NbTi5C2N2 (C2)

NbTi5C2N2 was built from HfTi5C2N2 (C2; itself made from Ti3N2 by substitution) by replacing Hf by Nb.

How was it computed?
Structure relaxed by r2SCAN in the program VASP. Relaxed separately: PBEsol (Quantum ESPRESSO) and the machine-learned potential MACE-MPA-0.

Computing times, on virtual CPUs of a shared AMD EPYC server
Method | k-points | One run
r2SCAN (VASP) | 7×7×6 | not given
PBEsol (Quantum ESPRESSO) | 7×7×6 | 3.5 min on 8 CPUs
revTPSS (VASP) | 7×7×6 | not given
MACE-MPA-0 | n/a | under 1 s on 1 CPU
One run is the wall time to compute the 10-atom cell from scratch, at fixed geometry with those k-points, plus any analysis of its bands, orbitals and charges, which differs between methods.

The formation energy's elemental references include diamond-cubic C. The density of states is a broadened average over interpolated bands, and can be 20% or more from the value at the Fermi level itself.

Where are the atoms?
Monoclinic, C2 (No. 5), with a = 9.106 Å, b = 5.290 Å, c = 5.761 Å, β = 122.0°
C 4c (0.089, 0.246, 0.775)
N 4c (0.092, 0.753, 0.269)
Ti 4c (0.161, 0.910, 0.002), 2a (0, 0.435, 0), 4c (0.163, 0.086, 0.500)
Nb 2b (0, 0.574, 1/2)

What does the calculation predict?
Property | Method and value
Formation energy (eV/atom) | r2SCAN gives −1.198, PBEsol gives −1.177, MACE-MPA-0 gives −1.090
Volume per atom (Å³) | r2SCAN gives 11.76, PBEsol gives 11.48, MACE-MPA-0 gives 11.76
Bulk modulus (GPa) | MACE-MPA-0 gives 221
Density of states at E_F (states/eV per atom) | r2SCAN gives 0.58, PBEsol gives 0.60

It has no band gap in r2SCAN, and the states at the Fermi level are mainly Ti d. The tight-binding model GFN1-xTB disagrees on the volume per atom, giving 10.62 Å³.

What is known of its stability?
At 0 K, MACE-MPA-0 finds no imaginary vibration in a supercell of 80 atoms.